Relaxed structures: NaLiTaNbO6

In NaLiTaNbO6, one Na atom in 4 was replaced by Mn or Zn. All runs used one cell of 40 atoms, in which the atoms and the lattice relaxed.

Mn substituting for Na in NaLiTaNbO6 (R3), 1 in 4, spin-polarized, relaxed in PBE (Quantum ESPRESSO):
{"group": "R3", "cell": {"a": 10.733, "c": 13.895}, "sites": [["Li", "3a", 0, 0, 0.7872], ["Li", "9b", 0.0012, 0.5027, 0.7807], ["Mn", "3a", 0, 0, 0.2785], ["Na", "9b", 0.1663, 0.8295, 0.5943], ["Nb", "3a", 0, 0, 0.4993], ["Nb", "9b", 0.1651, 0.8301, 0.8295], ["O", "9b", 0.0002, 0.1927, 0.2404], ["O", "9b", 0.0013, 0.3069, 0.7412], ["O", "9b", 0.0074, 0.715, 0.2365], ["O", "9b", 0.0281, 0.8662, 0.406], ["O", "9b", 0.0444, 0.1647, 0.9023], ["O", "9b", 0.1328, 0.6677, 0.4073], ["O", "9b", 0.1681, 0.1382, 0.07], ["O", "9b", 0.1722, 0.0432, 0.5729], ["Ta", "3a", 0, 0, 0.9992], ["Ta", "9b", 0.1652, 0.3341, 0.3327]]}

Zn substituting for Na in NaLiTaNbO6 (R3), 1 in 4, relaxed in PBE (Quantum ESPRESSO):
{"group": "R3", "cell": {"a": 10.704, "c": 13.89}, "sites": [["Li", "3a", 0, 0, 0.7861], ["Li", "9b", 0.1641, 0.8303, 0.1137], ["Na", "9b", 0.1656, 0.8295, 0.5945], ["Nb", "3a", 0, 0, 0.4984], ["Nb", "9b", 0.165, 0.8294, 0.8293], ["O", "9b", 0.0013, 0.3084, 0.7415], ["O", "9b", 0.0071, 0.7143, 0.2366], ["O", "9b", 0.0276, 0.8648, 0.4079], ["O", "9b", 0.0436, 0.1653, 0.9018], ["O", "9b", 0.1324, 0.6676, 0.4075], ["O", "9b", 0.1468, 0.4801, 0.9077], ["O", "9b", 0.1683, 0.139, 0.0692], ["O", "9b", 0.1732, 0.0433, 0.5735], ["Ta", "3a", 0, 0, 0.9987], ["Ta", "9b", 0.0001, 0.4982, 0.9996], ["Zn", "3a", 0, 0, 0.2741]]}
